MgCu6Zn6 (P6/mmm)

The starting structure is a calculated one from the Alexandria database (agm003213628).

The geometry is from r2SCAN (500 eV cutoff) under symmetry constraints. Values from PBEsol and the machine-learned potential PET-MAD-S 1.6 follow a separate relaxation.

Computing times, on virtual CPUs of a shared Intel Xeon server
Method | k-points | One run
r2SCAN | 8×8×4 | 2 min on 1 CPU
PBEsol | 8×8×4 | 37 s on 1 CPU
r2SCAN (second run) | 8×8×4 | 42 s on 1 CPU
HSE06 | 8×8×4 | 50 s on 12 CPUs
PET-MAD-S 1.6 | n/a | under 1 s on 1 CPU
One run is the wall time to compute the 13-atom cell from scratch, at fixed geometry with those k-points, plus any analysis of its bands, orbitals and charges, which differs between methods.

The density of states is a broadened average over interpolated bands, and can be 20% or more from the value at the Fermi level itself.

The crystal is hexagonal (P6/mmm). Its primitive cell in extended XYZ format, in Å:
13
Lattice="4.9233 0 0 -2.4617 4.2637 0 0 0 8.3876" pbc="T T T"
Mg 0 0 0
Cu 2.462 0 2.07
Cu 2.462 0 6.317
Cu 1.231 2.132 2.07
Cu 1.231 2.132 6.317
Cu -1.231 2.132 2.07
Cu -1.231 2.132 6.317
Zn 0 2.842 0
Zn 2.462 1.421 0
Zn 0 2.842 4.194
Zn 2.462 1.421 4.194
Zn 0 0 2.87
Zn 0 0 5.517

Property | r2SCAN | PBEsol | PET-MAD-S 1.6
Formation energy (eV/atom) | −0.085 | −0.087 | −0.115
Volume per atom (Å³) | 13.54 | 13.39 | 13.51
Bulk modulus (GPa) | n/a | 115 | 105
Density of states within 0.4 eV of E_F (states/eV per atom) | 0.29 | 0.30 | n/a
Highest phonon at Γ (cm⁻¹) | n/a | 316 | 313

It has no band gap in r2SCAN. It has none in HSE06 either. With 11×11×6 k-points in place of 8×8×4, r2SCAN gives a density of states within 0.4 eV of E_F of 0.26 states/eV per atom.

At 0 K, PBEsol finds no imaginary vibration at the zone centre.